Relaxed structures: Nb4Au3

In Nb4Au3, every Au atom was replaced by Li, Co, Ni or Zn. Each began in the structure of Nb4Au3, and the atoms and the lattice relaxed within its symmetry.

Nb4Au3 (P6/mmm), relaxed in SOGGA (VASP):
{"group": "P6/mmm", "cell": {"a": 5.246, "c": 5.061}, "sites": [["Au", "3g", 0, 0.5, 0.5], ["Nb", "2c", "1/3", "2/3", 0], ["Nb", "2e", 0, 0, 0.2334]]}

Nb4Au3 (P6/mmm), relaxed in r2SCAN+rVV10 (our DFT code):
{"group": "P6/mmm", "cell": {"a": 5.295, "c": 5.091}, "sites": [["Au", "3g", 0, 0.5, 0.5], ["Nb", "2c", "1/3", "2/3", 0], ["Nb", "2e", 0, 0, 0.2314]]}

Nb4Li3 (P6/mmm), unstable to distortion according to a learned potential, relaxed in PBEsol (our DFT code):
{"group": "P6/mmm", "cell": {"a": 4.887, "c": 5.395}, "sites": [["Li", "3g", 0, 0.5, 0.5], ["Nb", "2c", "1/3", "2/3", 0], ["Nb", "2e", 0, 0, 0.2178]]}

Nb4Li3 (P6/mmm), unstable to distortion according to a learned potential, relaxed in LDA (VASP):
{"group": "P6/mmm", "cell": {"a": 4.839, "c": 5.314}, "sites": [["Li", "3g", 0, 0.5, 0.5], ["Nb", "2c", "1/3", "2/3", 0], ["Nb", "2e", 0, 0, 0.2212]]}

Nb4Li3 (P6/mmm), unstable to distortion according to a learned potential, relaxed in SOGGA (VASP):
{"group": "P6/mmm", "cell": {"a": 4.872, "c": 5.39}, "sites": [["Li", "3g", 0, 0.5, 0.5], ["Nb", "2c", "1/3", "2/3", 0], ["Nb", "2e", 0, 0, 0.2179]]}

Nb4Li3 (P6/mmm), unstable to distortion according to a learned potential, relaxed in r2SCAN+rVV10 (our DFT code):
{"group": "P6/mmm", "cell": {"a": 4.923, "c": 5.461}, "sites": [["Li", "3g", 0, 0.5, 0.5], ["Nb", "2c", "1/3", "2/3", 0], ["Nb", "2e", 0, 0, 0.2147]]}

Nb4Li3 (P6/mmm), unstable to distortion according to a learned potential, relaxed in HSE06 (our DFT code):
{"group": "P6/mmm", "cell": {"a": 4.91, "c": 5.59}, "sites": [["Li", "3g", 0, 0.5, 0.5], ["Nb", "2c", "1/3", "2/3", 0], ["Nb", "2e", 0, 0, 0.2045]]}

Nb4Co3 (P6/mmm), relaxed in LDA (VASP):
{"group": "P6/mmm", "cell": {"a": 4.816, "c": 4.811}, "sites": [["Co", "3g", 0, 0.5, 0.5], ["Nb", "2c", "1/3", "2/3", 0], ["Nb", "2e", 0, 0, 0.2521]]}

Nb4Co3 (P6/mmm), relaxed in r2SCAN+rVV10 (our DFT code):
{"group": "P6/mmm", "cell": {"a": 4.876, "c": 4.86}, "sites": [["Co", "3g", 0, 0.5, 0.5], ["Nb", "2c", "1/3", "2/3", 0], ["Nb", "2e", 0, 0, 0.2526]]}

Nb4Ni3 (P6/mmm), relaxed in PBEsol (our DFT code):
{"group": "P6/mmm", "cell": {"a": 4.855, "c": 4.912}, "sites": [["Nb", "2c", "1/3", "2/3", 0], ["Nb", "2e", 0, 0, 0.2461], ["Ni", "3g", 0, 0.5, 0.5]]}

Nb4Ni3 (P6/mmm), relaxed in LDA (VASP):
{"group": "P6/mmm", "cell": {"a": 4.816, "c": 4.878}, "sites": [["Nb", "2c", "1/3", "2/3", 0], ["Nb", "2e", 0, 0, 0.2463], ["Ni", "3g", 0, 0.5, 0.5]]}

Nb4Ni3 (P6/mmm), relaxed in SOGGA (VASP):
{"group": "P6/mmm", "cell": {"a": 4.841, "c": 4.901}, "sites": [["Nb", "2c", "1/3", "2/3", 0], ["Nb", "2e", 0, 0, 0.2462], ["Ni", "3g", 0, 0.5, 0.5]]}

Nb4Ni3 (P6/mmm), relaxed in r2SCAN+rVV10 (our DFT code):
{"group": "P6/mmm", "cell": {"a": 4.875, "c": 4.926}, "sites": [["Nb", "2c", "1/3", "2/3", 0], ["Nb", "2e", 0, 0, 0.2461], ["Ni", "3g", 0, 0.5, 0.5]]}

Nb4Ni3 (P6/mmm), relaxed in HSE06 (our DFT code):
{"group": "P6/mmm", "cell": {"a": 4.883, "c": 4.901}, "sites": [["Nb", "2c", "1/3", "2/3", 0], ["Nb", "2e", 0, 0, 0.2446], ["Ni", "3g", 0, 0.5, 0.5]]}

Nb4Zn3 (P6/mmm), relaxed in r2SCAN (our DFT code):
{"group": "P6/mmm", "cell": {"a": 5.076, "c": 5.041}, "sites": [["Nb", "2c", "1/3", "2/3", 0], ["Nb", "2e", 0, 0, 0.2347], ["Zn", "3g", 0, 0.5, 0.5]]}

Nb4Zn3 (P6/mmm), relaxed in LDA (VASP):
{"group": "P6/mmm", "cell": {"a": 4.994, "c": 4.983}, "sites": [["Nb", "2c", "1/3", "2/3", 0], ["Nb", "2e", 0, 0, 0.235], ["Zn", "3g", 0, 0.5, 0.5]]}

Nb4Zn3 (P6/mmm), relaxed in SOGGA (VASP):
{"group": "P6/mmm", "cell": {"a": 5.02, "c": 5.007}, "sites": [["Nb", "2c", "1/3", "2/3", 0], ["Nb", "2e", 0, 0, 0.235], ["Zn", "3g", 0, 0.5, 0.5]]}

Nb4Zn3 (P6/mmm), relaxed in r2SCAN+rVV10 (our DFT code):
{"group": "P6/mmm", "cell": {"a": 5.059, "c": 5.029}, "sites": [["Nb", "2c", "1/3", "2/3", 0], ["Nb", "2e", 0, 0, 0.2349], ["Zn", "3g", 0, 0.5, 0.5]]}

Nb4Zn3 (P6/mmm), relaxed in HSE06 (our DFT code):
{"group": "P6/mmm", "cell": {"a": 5.071, "c": 5.063}, "sites": [["Nb", "2c", "1/3", "2/3", 0], ["Nb", "2e", 0, 0, 0.2333], ["Zn", "3g", 0, 0.5, 0.5]]}

Nb4Ni3 (P6/mmm), held on the lattice of Nb4Au3, relaxed in r2SCAN (our DFT code):
{"group": "P6/mmm", "cell": {"a": 5.314, "c": 5.105}, "sites": [["Nb", "2c", "1/3", "2/3", 0], ["Nb", "2e", 0, 0, 0.2442], ["Ni", "3g", 0, 0.5, 0.5]]}

Nb4Ni3 (P6/mmm), held on the lattice of Nb4Au3, relaxed in PBEsol (our DFT code):
{"group": "P6/mmm", "cell": {"a": 5.269, "c": 5.076}, "sites": [["Nb", "2c", "1/3", "2/3", 0], ["Nb", "2e", 0, 0, 0.2448], ["Ni", "3g", 0, 0.5, 0.5]]}

Nb4Ni3 (P6/mmm), held on the lattice of Nb4Au3, relaxed in LDA (VASP):
{"group": "P6/mmm", "cell": {"a": 5.239, "c": 5.043}, "sites": [["Nb", "2c", "1/3", "2/3", 0], ["Nb", "2e", 0, 0, 0.245], ["Ni", "3g", 0, 0.5, 0.5]]}

Nb4Ni3 (P6/mmm), held on the lattice of Nb4Au3, relaxed in SOGGA (VASP):
{"group": "P6/mmm", "cell": {"a": 5.246, "c": 5.061}, "sites": [["Nb", "2c", "1/3", "2/3", 0], ["Nb", "2e", 0, 0, 0.245], ["Ni", "3g", 0, 0.5, 0.5]]}

Nb4Ni3 (P6/mmm), held on the lattice of Nb4Au3, relaxed in r2SCAN+rVV10 (our DFT code):
{"group": "P6/mmm", "cell": {"a": 5.295, "c": 5.091}, "sites": [["Nb", "2c", "1/3", "2/3", 0], ["Nb", "2e", 0, 0, 0.2445], ["Ni", "3g", 0, 0.5, 0.5]]}

Nb4Ni3 (P6/mmm), held on the lattice of Nb4Au3, relaxed in HSE06 (our DFT code):
{"group": "P6/mmm", "cell": {"a": 5.3, "c": 5.103}, "sites": [["Nb", "2c", "1/3", "2/3", 0], ["Nb", "2e", 0, 0, 0.2423], ["Ni", "3g", 0, 0.5, 0.5]]}
